Monoclinic InGa4As3Sb2 from first principles

This crystal was modelled from In5As3Sb2 (Cm; itself made from InAs by substitution) by replacing 80% of the In by Ga in an ordered pattern.

Structure relaxed by PBE in the program VASP. Relaxed separately: the machine-learned potential MACE-MPA-0.

Computing times, on virtual CPUs of a shared server
Method | k-points | One run
PBE (VASP) | 6×6×6 | 3.2 min on 4 CPUs
MACE-MPA-0 | n/a | under 1 s on 1 CPU
One run is the wall time to compute the 10-atom cell from scratch, at fixed geometry with those k-points, plus any analysis of its bands, orbitals and charges, which differs between methods.

The crystal is monoclinic (Cm). Its primitive cell in JSON:
{"lattice_angstrom": [[0.0, -4.2645, 0.0], [-7.0658, 2.1322, 0.0036], [-1.9224, 2.1322, -9.0729]], "species": ["As", "As", "As", "Ga", "Ga", "Ga", "Ga", "In", "Sb", "Sb"], "fractional": [[0.6019, 0.8067, 0.397], [0.2041, 0.6033, 0.805], [0.3877, 0.1784, 0.597], [0.0113, 0.7641, 0.2586], [0.2053, 0.3668, 0.0439], [0.7962, 0.1342, 0.4581], [0.3919, 0.9446, 0.8392], [0.5946, 0.5397, 0.6496], [0.0008, 0.0069, 0.9947], [0.8062, 0.4054, 0.207]]}

In has 4 As at 2.66 to 2.70 Å.

At 0 K, MACE-MPA-0 finds no imaginary vibration in a supercell of 80 atoms.

Method | Formation energy (eV/atom) | Volume per atom (Å³) | Bulk modulus (GPa)
PBE | −0.236 | 27.34 | n/a
MACE-MPA-0 | −0.236 | 27.32 | 51

It has no band gap in PBE. Local-orbital rev-vdW-DF2 in the program CP2K has no result, as it failed a test of convergence.